Orthorhombic Ge6SSe3Te2 from first principles

Ge6SSe3Te2 was modelled from Pb6SSe3Te2 (Pmm2; itself made from PbSe by substitution) by replacing Pb by Ge.

r2SCAN: meta-GGA DFT (our DFT code), gave the structure
HSE06: hybrid DFT (our DFT code), at the r2SCAN geometry
PBEsol: plane-wave DFT (our DFT code), relaxed for itself

Computing times, on virtual CPUs of a shared AMD EPYC server
Method | k-points | One run
r2SCAN (our DFT code) | 6×5×2 | 1.9 min on 1 CPU
r2SCAN (VASP) | 6×5×2 | not given
PBEsol (our DFT code) | 6×5×2 | 61 s on 1 CPU
MS2 (VASP) | 6×5×2 | not given
HSE06 (our DFT code) | 5×4×2 | 2.4 min on 2 CPUs
One run is the wall time to compute the 12-atom cell from scratch, at fixed geometry with those k-points, plus any analysis of its bands, orbitals and charges, which differs between methods. Semilocal runs correct the energies, forces and stresses of HSE06 (our DFT code) for a coarse k-mesh, and a single run's time leaves them out.

A machine-learned potential finds that this structure, once disturbed, distorts and gains at least 7 meV per atom. Spin-orbit coupling is left out of the properties listed below, though the crystal holds Te. The formation energy's elemental references include the S8 molecule. The HSE06 k-mesh is coarse, which can put its gap about 0.1 eV off.

The crystal is orthorhombic (Pmm2). Its primitive cell in extended XYZ format, in Å:
12
Lattice="3.9395 0 0 0 5.7799 0 0 0 12.9644" pbc="T T T"
S 0 2.89 4.563
Se 1.97 0 2.401
Se 0 2.89 8.837
Se 1.97 0 11.015
Te 0 2.89 0.218
Te 1.97 0 6.643
Ge 0 0 12.711
Ge 1.97 2.89 2.128
Ge 0 0 4.087
Ge 1.97 2.89 6.108
Ge 0 0 8.547
Ge 1.97 2.89 10.529

Property | Method and value
Band gap (eV) | r2SCAN gives 0.17, HSE06 gives 0.36, PBEsol gives 0.00
Formation energy (eV/atom) | r2SCAN gives −0.094, PBEsol gives −0.174
Volume per atom (Å³) | r2SCAN gives 24.60, PBEsol gives 23.00
Harmonic-mean electron mass (m_e) | HSE06 gives 0.166
Harmonic-mean hole mass (m_e) | HSE06 gives 0.12
Highest TO phonon at Γ (cm⁻¹) | PBEsol gives 229

The r2SCAN gap is so narrow that the bands may be crossed or inverted.

The polar vibrations of monochalcogenides of Ge, Sn or Pb are sensitive to the pseudopotential, the basis and, with a narrow gap or none, the k-mesh. Under one functional, two programs can differ on them by tens of cm⁻¹, and even on whether the cell is stable, so a difference between methods needn't come from the functional. At 0 K, PBEsol finds it unstable, with imaginary vibration at the zone centre (down to 102i cm⁻¹).